Relaxed structures: Ni3AgCuGa3

Hydrostatic pressure was applied to Ni3AgCuGa3. The atoms and the lattice relaxed at each pressure.

Ni3AgCuGa3 (Pmm2), relaxed in PBEsol (GPAW):
{"group": "Pmm2", "cell": {"a": 2.731, "b": 7.33, "c": 5.162}, "sites": [["Ag", "1a", 0, 0, 0.5091], ["Cu", "1a", 0, 0, 0.0217], ["Ga", "1b", 0, 0.5, 0.4403], ["Ga", "2h", 0.5, 0.2581, 0.7791], ["Ni", "1b", 0, 0.5, 0.9666], ["Ni", "2h", 0.5, 0.2595, 0.252]]}

Ni3AgCuGa3 (Pmm2), at 4 GPa, relaxed in r2SCAN (VASP):
{"group": "Pmm2", "cell": {"a": 2.708, "b": 7.299, "c": 5.122}, "sites": [["Ag", "1a", 0, 0, 0.5066], ["Cu", "1a", 0, 0, 0.0178], ["Ga", "1b", 0, 0.5, 0.4456], ["Ga", "2h", 0.5, 0.2594, 0.7786], ["Ni", "1b", 0, 0.5, 0.9686], ["Ni", "2h", 0.5, 0.2615, 0.2521]]}

Ni3AgCuGa3 (Pmm2), at 4 GPa, relaxed in PBEsol (GPAW):
{"group": "Pmm2", "cell": {"a": 2.706, "b": 7.267, "c": 5.122}, "sites": [["Ag", "1a", 0, 0, 0.5085], ["Cu", "1a", 0, 0, 0.0207], ["Ga", "1b", 0, 0.5, 0.4433], ["Ga", "2h", 0.5, 0.2576, 0.7782], ["Ni", "1b", 0, 0.5, 0.9677], ["Ni", "2h", 0.5, 0.2595, 0.2518]]}

Ni3AgCuGa3 (Pmm2), at 8 GPa, relaxed in r2SCAN (VASP):
{"group": "Pmm2", "cell": {"a": 2.685, "b": 7.239, "c": 5.088}, "sites": [["Ag", "1a", 0, 0, 0.5065], ["Cu", "1a", 0, 0, 0.0172], ["Ga", "1b", 0, 0.5, 0.4477], ["Ga", "2h", 0.5, 0.259, 0.7778], ["Ni", "1b", 0, 0.5, 0.9695], ["Ni", "2h", 0.5, 0.2613, 0.2517]]}

Ni3AgCuGa3 (Pmm2), at 8 GPa, relaxed in PBEsol (GPAW):
{"group": "Pmm2", "cell": {"a": 2.684, "b": 7.211, "c": 5.087}, "sites": [["Ag", "1a", 0, 0, 0.508], ["Cu", "1a", 0, 0, 0.0198], ["Ga", "1b", 0, 0.5, 0.4457], ["Ga", "2h", 0.5, 0.2572, 0.7774], ["Ni", "1b", 0, 0.5, 0.9686], ["Ni", "2h", 0.5, 0.2596, 0.2515]]}

Ni3AgCuGa3 (Pmm2), at 12 GPa, relaxed in r2SCAN (VASP):
{"group": "Pmm2", "cell": {"a": 2.664, "b": 7.187, "c": 5.057}, "sites": [["Ag", "1a", 0, 0, 0.5062], ["Cu", "1a", 0, 0, 0.0165], ["Ga", "1b", 0, 0.5, 0.4497], ["Ga", "2h", 0.5, 0.2587, 0.7771], ["Ni", "1b", 0, 0.5, 0.9703], ["Ni", "2h", 0.5, 0.2612, 0.2515]]}

Ni3AgCuGa3 (Pmm2), at 12 GPa, relaxed in PBEsol (GPAW):
{"group": "Pmm2", "cell": {"a": 2.664, "b": 7.162, "c": 5.056}, "sites": [["Ag", "1a", 0, 0, 0.5076], ["Cu", "1a", 0, 0, 0.0191], ["Ga", "1b", 0, 0.5, 0.4478], ["Ga", "2h", 0.5, 0.2569, 0.7767], ["Ni", "1b", 0, 0.5, 0.9694], ["Ni", "2h", 0.5, 0.2596, 0.2513]]}
